Relaxed structures: BaMnIrAs2

One point defect at a time was put into BaMnIrAs2: Mn vacancy; Ba vacancy; Mn-on-Ir antisite. The perfect cell has 25 atoms. Its lattice was held, and the atoms relaxed.

A neutral Mn vacancy in BaMnIrAs2 (I-4m2), 25-atom cell, spin-polarized, not the ground state, relaxed in r2SCAN:
{"group": "I-4", "cell": {"a": 9.044, "c": 13.284}, "sites": [["As", "4f", 0, 0.5, 0.111], ["As", "8g", 0.0949, 0.1847, 0.9067], ["As", "8g", 0.0973, 0.1981, 0.6121], ["Ba", "2d", 0, 0.5, 0.75], ["Ba", "8g", 0.1002, 0.1973, 0.2445], ["Ir", "2b", 0, 0, 0.5], ["Ir", "8g", 0.102, 0.69, 0.998], ["Mn", "8g", 0.1047, 0.702, 0.5008]]}

A neutral Mn vacancy in BaMnIrAs2 (I-4m2), 25-atom cell, spin-polarized, not the ground state, relaxed in PBEsol:
{"group": "I-4", "cell": {"a": 8.81, "c": 13.117}, "sites": [["As", "4f", 0, 0.5, 0.1128], ["As", "8g", 0.098, 0.1981, 0.6111], ["As", "8g", 0.0993, 0.1902, 0.9034], ["Ba", "2d", 0, 0.5, 0.75], ["Ba", "8g", 0.1027, 0.1978, 0.2472], ["Ir", "2b", 0, 0, 0.5], ["Ir", "8g", 0.1001, 0.6885, 0.9982], ["Mn", "8g", 0.1053, 0.7011, 0.5003]]}

A neutral Ba vacancy in BaMnIrAs2 (I-4m2), 25-atom cell, spin-polarized, not the ground state, relaxed in r2SCAN:
{"group": "I-4", "cell": {"a": 9.044, "c": 13.284}, "sites": [["As", "4e", 0, 0, 0.3635], ["As", "8g", 0.0962, 0.6994, 0.143], ["As", "8g", 0.1031, 0.6999, 0.8552], ["Ba", "8g", 0.1202, 0.6919, 0.5003], ["Ir", "2d", 0, 0.5, 0.75], ["Ir", "8g", 0.1002, 0.1999, 0.2542], ["Mn", "2c", 0, 0.5, 0.25], ["Mn", "8g", 0.0976, 0.1957, 0.7506]]}

A neutral Ba vacancy in BaMnIrAs2 (I-4m2), 25-atom cell, spin-polarized, not the ground state, relaxed in PBEsol:
{"group": "I-4", "cell": {"a": 8.81, "c": 13.117}, "sites": [["As", "4e", 0, 0, 0.3638], ["As", "8g", 0.0974, 0.699, 0.1425], ["As", "8g", 0.1008, 0.7012, 0.8573], ["Ba", "8g", 0.1171, 0.6924, 0.5004], ["Ir", "2d", 0, 0.5, 0.75], ["Ir", "8g", 0.0994, 0.1985, 0.253], ["Mn", "2c", 0, 0.5, 0.25], ["Mn", "8g", 0.0992, 0.1981, 0.7491]]}

A neutral Mn-on-Ir antisite in BaMnIrAs2 (I-4m2), 25-atom cell, spin-polarized, not the ground state, relaxed in r2SCAN:
{"group": "I-4", "cell": {"a": 9.044, "c": 13.284}, "sites": [["As", "4e", 0, 0, 0.3608], ["As", "8g", 0.0918, 0.7011, 0.1438], ["As", "8g", 0.1005, 0.7007, 0.8619], ["Ba", "2a", 0, 0, 0], ["Ba", "8g", 0.1017, 0.7015, 0.4977], ["Ir", "8g", 0.1096, 0.1987, 0.2548], ["Mn", "2c", 0, 0.5, 0.25], ["Mn", "2d", 0, 0.5, 0.75], ["Mn", "8g", 0.1006, 0.1922, 0.7495]]}

A neutral Mn-on-Ir antisite in BaMnIrAs2 (I-4m2), 25-atom cell, spin-polarized, not the ground state, relaxed in PBEsol (doubtful):
{"group": "I-4", "cell": {"a": 8.81, "c": 13.117}, "sites": [["As", "4e", 0, 0, 0.3584], ["As", "8g", 0.0949, 0.6995, 0.1434], ["As", "8g", 0.0958, 0.6922, 0.8602], ["Ba", "2a", 0, 0, 0], ["Ba", "8g", 0.1026, 0.7019, 0.4967], ["Ir", "8g", 0.1069, 0.1984, 0.2507], ["Mn", "2c", 0, 0.5, 0.25], ["Mn", "2d", 0, 0.5, 0.75], ["Mn", "8g", 0.0992, 0.1995, 0.7494]]}
